Relaxed structures: ScCuO2

In ScCuO2, one Sc atom in 8 was replaced by V, Nb or Mo. All runs used one cell of 32 atoms, in which the atoms and the lattice relaxed.

V substituting for Sc in ScCuO2 (P63/mmc), 1 in 8, spin-polarized, relaxed in r2SCAN:
{"group": "P-3m1", "cell": {"a": 6.382, "c": 11.359}, "sites": [["Cu", "2d", "1/3", "2/3", 0.7507], ["Cu", "6i", 0.1613, 0.3227, 0.249], ["O", "2d", "1/3", "2/3", 0.5902], ["O", "2d", "1/3", "2/3", 0.9112], ["O", "6i", 0.1616, 0.3232, 0.0887], ["O", "6i", 0.1666, 0.3332, 0.4095], ["Sc", "1b", 0, 0, 0.5], ["Sc", "3e", 0, 0.5, 0], ["Sc", "3f", 0, 0.5, 0.5], ["V", "1a", 0, 0, 0]]}

V substituting for Sc in ScCuO2 (P63/mmc), 1 in 8, spin-polarized, relaxed in PBEsol:
{"group": "P-3m1", "cell": {"a": 6.349, "c": 11.299}, "sites": [["Cu", "2d", "1/3", "2/3", 0.7508], ["Cu", "6i", 0.1604, 0.3209, 0.249], ["O", "2d", "1/3", "2/3", 0.5903], ["O", "2d", "1/3", "2/3", 0.9115], ["O", "6i", 0.1609, 0.3217, 0.0886], ["O", "6i", 0.1666, 0.3333, 0.4094], ["Sc", "1b", 0, 0, 0.5], ["Sc", "3e", 0, 0.5, 0], ["Sc", "3f", 0, 0.5, 0.5], ["V", "1a", 0, 0, 0]]}

V substituting for Sc in ScCuO2 (P63/mmc), 1 in 8, spin-polarized, relaxed in r2SCAN+rVV10:
{"group": "P-3m1", "cell": {"a": 6.357, "c": 11.347}, "sites": [["Cu", "2d", "1/3", "2/3", 0.7507], ["Cu", "6i", 0.1612, 0.3225, 0.249], ["O", "2d", "1/3", "2/3", 0.5904], ["O", "2d", "1/3", "2/3", 0.9111], ["O", "6i", 0.1615, 0.3231, 0.0888], ["O", "6i", 0.1666, 0.3332, 0.4093], ["Sc", "1b", 0, 0, 0.5], ["Sc", "3e", 0, 0.5, 0], ["Sc", "3f", 0, 0.5, 0.5], ["V", "1a", 0, 0, 0]]}

Nb substituting for Sc in ScCuO2 (P63/mmc), 1 in 8, spin-polarized, relaxed in PBEsol:
{"group": "P-3m1", "cell": {"a": 6.393, "c": 11.336}, "sites": [["Cu", "2d", "1/3", "2/3", 0.7501], ["Cu", "6i", 0.1722, 0.3443, 0.251], ["Nb", "1a", 0, 0, 0], ["O", "2d", "1/3", "2/3", 0.5899], ["O", "2d", "1/3", "2/3", 0.9107], ["O", "6i", 0.1667, 0.3334, 0.4108], ["O", "6i", 0.1668, 0.3336, 0.0907], ["Sc", "1b", 0, 0, 0.5], ["Sc", "3e", 0, 0.5, 0], ["Sc", "3f", 0, 0.5, 0.5]]}

Nb substituting for Sc in ScCuO2 (P63/mmc), 1 in 8, spin-polarized, relaxed in r2SCAN+rVV10:
{"group": "P-3m1", "cell": {"a": 6.404, "c": 11.389}, "sites": [["Cu", "2d", "1/3", "2/3", 0.7501], ["Cu", "6i", 0.1661, 0.3323, 0.2513], ["Nb", "1a", 0, 0, 0], ["O", "2d", "1/3", "2/3", 0.59], ["O", "2d", "1/3", "2/3", 0.9103], ["O", "6i", 0.1666, 0.3333, 0.4108], ["O", "6i", 0.169, 0.3381, 0.0917], ["Sc", "1b", 0, 0, 0.5], ["Sc", "3e", 0, 0.5, 0], ["Sc", "3f", 0, 0.5, 0.5]]}

Mo substituting for Sc in ScCuO2 (P63/mmc), 1 in 8, spin-polarized, relaxed in r2SCAN:
{"group": "P-3m1", "cell": {"a": 6.426, "c": 11.377}, "sites": [["Cu", "2d", "1/3", "2/3", 0.75], ["Cu", "6i", 0.1652, 0.3304, 0.2506], ["Mo", "1a", 0, 0, 0], ["O", "2d", "1/3", "2/3", 0.5897], ["O", "2d", "1/3", "2/3", 0.9106], ["O", "6i", 0.1666, 0.3332, 0.4106], ["O", "6i", 0.1678, 0.3357, 0.0904], ["Sc", "1b", 0, 0, 0.5], ["Sc", "3e", 0, 0.5, 0], ["Sc", "3f", 0, 0.5, 0.5]]}

Mo substituting for Sc in ScCuO2 (P63/mmc), 1 in 8, spin-polarized, relaxed in PBEsol:
{"group": "P-3m1", "cell": {"a": 6.386, "c": 11.326}, "sites": [["Cu", "2d", "1/3", "2/3", 0.7503], ["Cu", "6i", 0.1641, 0.3282, 0.2507], ["Mo", "1a", 0, 0, 0], ["O", "2d", "1/3", "2/3", 0.5899], ["O", "2d", "1/3", "2/3", 0.9109], ["O", "6i", 0.1666, 0.3332, 0.4106], ["O", "6i", 0.1669, 0.3337, 0.0906], ["Sc", "1b", 0, 0, 0.5], ["Sc", "3e", 0, 0.5, 0], ["Sc", "3f", 0, 0.5, 0.5]]}

Mo substituting for Sc in ScCuO2 (P63/mmc), 1 in 8, spin-polarized, relaxed in r2SCAN+rVV10:
{"group": "P-3m1", "cell": {"a": 6.4, "c": 11.367}, "sites": [["Cu", "2d", "1/3", "2/3", 0.7501], ["Cu", "6i", 0.1651, 0.3303, 0.2506], ["Mo", "1a", 0, 0, 0], ["O", "2d", "1/3", "2/3", 0.5899], ["O", "2d", "1/3", "2/3", 0.9104], ["O", "6i", 0.1666, 0.3332, 0.4105], ["O", "6i", 0.1679, 0.3357, 0.0907], ["Sc", "1b", 0, 0, 0.5], ["Sc", "3e", 0, 0.5, 0], ["Sc", "3f", 0, 0.5, 0.5]]}
